Relaxed structures: Sc3In2N5

In Sc3In2N5, one In atom in 6 was replaced by Al or Cd. All runs used one cell of 30 atoms, in which the atoms and the lattice relaxed.

Al substituting for In in Sc3In2N5 (R-3m), 1 in 6, relaxed in LDA:
30
Lattice="0 5.508 0 4.7701 -2.754 0 -1.5899 -0.9179 -12.7221" pbc="T T T"
N 1.59 -0.918 -12.683
N 0 1.836 -12.683
N 3.18 1.836 -12.704
Sc -0.006 -0.003 -11.415
Sc 3.18 0.007 -11.415
Sc 1.596 2.75 -11.415
N 3.18 -1.948 -10.173
N 1.688 0.974 -10.173
N -0.097 3.728 -10.173
In 1.59 -0.918 -8.915
In 0 1.836 -8.915
Al 3.18 1.836 -8.916
N -0.099 -0.057 -7.656
N 3.18 0.114 -7.656
N 1.689 2.697 -7.656
Sc 3.18 -1.848 -6.408
Sc 1.6 0.924 -6.408
Sc -0.01 3.678 -6.408
N 1.59 -0.918 -5.191
N 0 1.836 -5.191
N 3.18 1.836 -5.169
In 0.001 0.001 -3.822
In 3.18 -0.002 -3.823
In 1.589 2.755 -3.823
N 3.179 -1.834 -2.465
N 1.59 0.918 -2.465
N 0.001 3.67 -2.465
Sc 1.589 -0.917 -1.244
Sc 0 1.834 -1.244
Sc 3.181 1.837 -1.244

Cd substituting for In in Sc3In2N5 (R-3m), 1 in 6, relaxed in LDA:
30
Lattice="0.0003 5.557 0.0009 4.8127 -2.7783 0.0009 -1.608 -0.9284 -12.8296" pbc="T T T"
Sc -0.016 -0.009 -11.537
Sc 3.204 0.011 -11.536
Sc 1.612 2.769 -11.536
N 3.205 -1.804 -10.389
N 1.558 0.899 -10.39
N 0.04 3.678 -10.389
In 1.602 -0.927 -8.989
In -0.002 1.851 -8.989
Cd 3.207 1.851 -8.987
N 3.208 -0.052 -7.597
N 0.044 0.026 -7.597
N 1.559 2.804 -7.597
Sc 3.207 -1.864 -6.436
Sc 1.612 0.931 -6.436
Sc -0.011 3.71 -6.436
N 1.604 -0.926 -5.172
N 0 1.852 -5.172
N 3.208 1.852 -5.181
In 0.001 0 -3.843
In 3.207 -0.003 -3.843
In 1.601 2.779 -3.843
N 3.207 -1.855 -2.479
N 1.602 0.925 -2.479
N -0.003 3.705 -2.479
Sc 1.608 -0.929 -1.263
Sc 3.204 1.85 -1.264
Sc 0 1.857 -1.263
N -0.001 0 -0.01
N 3.208 -0.001 -0.021
N 1.603 2.778 -0.021
